Relaxed structures: Ca4Ga2Al

In Ca4Ga2Al, every Ca atom was replaced by Sr, Y or La. Each began in the structure of Ca4Ga2Al, and the atoms and the lattice relaxed within its symmetry.

Ca4Ga2Al (R-3m), relaxed in LDA (GPAW):
{"group": "R-3m", "cell": {"a": 5.03, "c": 24.687}, "sites": [["Al", "3a", 0, 0, 0], ["Ca", "6c", 0, 0, 0.1271], ["Ca", "6c", 0, 0, 0.3787], ["Ga", "6c", 0, 0, 0.2548]]}

Ca4Ga2Al (R-3m), relaxed in BEEF-vdW (VASP):
{"group": "R-3m", "cell": {"a": 5.206, "c": 25.619}, "sites": [["Al", "3a", 0, 0, 0], ["Ca", "6c", 0, 0, 0.1259], ["Ca", "6c", 0, 0, 0.3768], ["Ga", "6c", 0, 0, 0.2532]]}

Ca4Ga2Al (R-3m), relaxed in r2SCAN+SOC (our DFT code):
{"group": "R-3m", "cell": {"a": 5.155, "c": 25.331}, "sites": [["Al", "3a", 0, 0, 0], ["Ca", "6c", 0, 0, 0.1263], ["Ca", "6c", 0, 0, 0.3775], ["Ga", "6c", 0, 0, 0.2537]]}

Ca4Ga2Al (R-3m), relaxed in r2SCAN-L (VASP):
{"group": "R-3m", "cell": {"a": 5.127, "c": 25.169}, "sites": [["Al", "3a", 0, 0, 0], ["Ca", "6c", 0, 0, 0.1261], ["Ca", "6c", 0, 0, 0.377], ["Ga", "6c", 0, 0, 0.2531]]}

Ca4Ga2Al (R-3m), relaxed in HSE06 (our DFT code):
{"group": "R-3m", "cell": {"a": 5.185, "c": 25.542}, "sites": [["Al", "3a", 0, 0, 0], ["Ca", "6c", 0, 0, 0.1263], ["Ca", "6c", 0, 0, 0.3772], ["Ga", "6c", 0, 0, 0.2543]]}

Sr4Ga2Al (R-3m), relaxed in PBEsol (our DFT code):
{"group": "R-3m", "cell": {"a": 5.425, "c": 26.686}, "sites": [["Al", "3a", 0, 0, 0], ["Ga", "6c", 0, 0, 0.2542], ["Sr", "6c", 0, 0, 0.1252], ["Sr", "6c", 0, 0, 0.3765]]}

Sr4Ga2Al (R-3m), relaxed in BEEF-vdW (VASP):
{"group": "R-3m", "cell": {"a": 5.542, "c": 27.346}, "sites": [["Al", "3a", 0, 0, 0], ["Ga", "6c", 0, 0, 0.2528], ["Sr", "6c", 0, 0, 0.1243], ["Sr", "6c", 0, 0, 0.375]]}

Sr4Ga2Al (R-3m), relaxed in r2SCAN+SOC (our DFT code):
{"group": "R-3m", "cell": {"a": 5.503, "c": 27.088}, "sites": [["Al", "3a", 0, 0, 0], ["Ga", "6c", 0, 0, 0.253], ["Sr", "6c", 0, 0, 0.1248], ["Sr", "6c", 0, 0, 0.3757]]}

Sr4Ga2Al (R-3m), relaxed in HSE06 (our DFT code):
{"group": "R-3m", "cell": {"a": 5.521, "c": 27.286}, "sites": [["Al", "3a", 0, 0, 0], ["Ga", "6c", 0, 0, 0.2541], ["Sr", "6c", 0, 0, 0.1246], ["Sr", "6c", 0, 0, 0.3754]]}

Y4Ga2Al (R-3m), relaxed in PBEsol (our DFT code):
{"group": "R-3m", "cell": {"a": 4.948, "c": 24.227}, "sites": [["Al", "3a", 0, 0, 0], ["Ga", "6c", 0, 0, 0.2504], ["Y", "6c", 0, 0, 0.1287], ["Y", "6c", 0, 0, 0.3804]]}

Y4Ga2Al (R-3m), relaxed in LDA (GPAW):
{"group": "R-3m", "cell": {"a": 4.891, "c": 23.902}, "sites": [["Al", "3a", 0, 0, 0], ["Ga", "6c", 0, 0, 0.251], ["Y", "6c", 0, 0, 0.1291], ["Y", "6c", 0, 0, 0.3809]]}

Y4Ga2Al (R-3m), relaxed in BEEF-vdW (VASP):
{"group": "R-3m", "cell": {"a": 5.015, "c": 24.573}, "sites": [["Al", "3a", 0, 0, 0], ["Ga", "6c", 0, 0, 0.2497], ["Y", "6c", 0, 0, 0.1281], ["Y", "6c", 0, 0, 0.3798]]}

Y4Ga2Al (R-3m), relaxed in r2SCAN+SOC (our DFT code):
{"group": "R-3m", "cell": {"a": 5.008, "c": 24.607}, "sites": [["Al", "3a", 0, 0, 0], ["Ga", "6c", 0, 0, 0.2483], ["Y", "6c", 0, 0, 0.1278], ["Y", "6c", 0, 0, 0.3795]]}

Y4Ga2Al (R-3m), relaxed in HSE06 (our DFT code):
{"group": "R-3m", "cell": {"a": 5.014, "c": 24.642}, "sites": [["Al", "3a", 0, 0, 0], ["Ga", "6c", 0, 0, 0.2486], ["Y", "6c", 0, 0, 0.128], ["Y", "6c", 0, 0, 0.3798]]}

La4Ga2Al (R-3m), relaxed in BEEF-vdW (VASP):
{"group": "R-3m", "cell": {"a": 5.298, "c": 25.772}, "sites": [["Al", "3a", 0, 0, 0], ["Ga", "6c", 0, 0, 0.2515], ["La", "6c", 0, 0, 0.1288], ["La", "6c", 0, 0, 0.3801]]}

La4Ga2Al (R-3m), relaxed in r2SCAN+SOC (our DFT code):
{"group": "R-3m", "cell": {"a": 5.282, "c": 25.74}, "sites": [["Al", "3a", 0, 0, 0], ["Ga", "6c", 0, 0, 0.2506], ["La", "6c", 0, 0, 0.1288], ["La", "6c", 0, 0, 0.3803]]}

Y4Ga2Al (R-3m), held on the lattice of Ca4Ga2Al, relaxed in r2SCAN (our DFT code):
{"group": "R-3m", "cell": {"a": 5.156, "c": 25.329}, "sites": [["Al", "3a", 0, 0, 0], ["Ga", "6c", 0, 0, 0.246], ["Y", "6c", 0, 0, 0.1259], ["Y", "6c", 0, 0, 0.3779]]}

Y4Ga2Al (R-3m), held on the lattice of Ca4Ga2Al, relaxed in PBEsol (our DFT code):
{"group": "R-3m", "cell": {"a": 5.1, "c": 25.055}, "sites": [["Al", "3a", 0, 0, 0], ["Ga", "6c", 0, 0, 0.2482], ["Y", "6c", 0, 0, 0.1267], ["Y", "6c", 0, 0, 0.3784]]}

Y4Ga2Al (R-3m), held on the lattice of Ca4Ga2Al, relaxed in BEEF-vdW (VASP):
{"group": "R-3m", "cell": {"a": 5.205, "c": 25.621}, "sites": [["Al", "3a", 0, 0, 0], ["Ga", "6c", 0, 0, 0.2469], ["Y", "6c", 0, 0, 0.1255], ["Y", "6c", 0, 0, 0.3772]]}

Y4Ga2Al (R-3m), held on the lattice of Ca4Ga2Al, relaxed in r2SCAN+SOC (our DFT code):
{"group": "R-3m", "cell": {"a": 5.155, "c": 25.332}, "sites": [["Al", "3a", 0, 0, 0], ["Ga", "6c", 0, 0, 0.246], ["Y", "6c", 0, 0, 0.1259], ["Y", "6c", 0, 0, 0.3779]]}

Y4Ga2Al (R-3m), held on the lattice of Ca4Ga2Al, relaxed in HSE06 (our DFT code):
{"group": "R-3m", "cell": {"a": 5.185, "c": 25.544}, "sites": [["Al", "3a", 0, 0, 0], ["Ga", "6c", 0, 0, 0.2459], ["Y", "6c", 0, 0, 0.1261], ["Y", "6c", 0, 0, 0.3782]]}
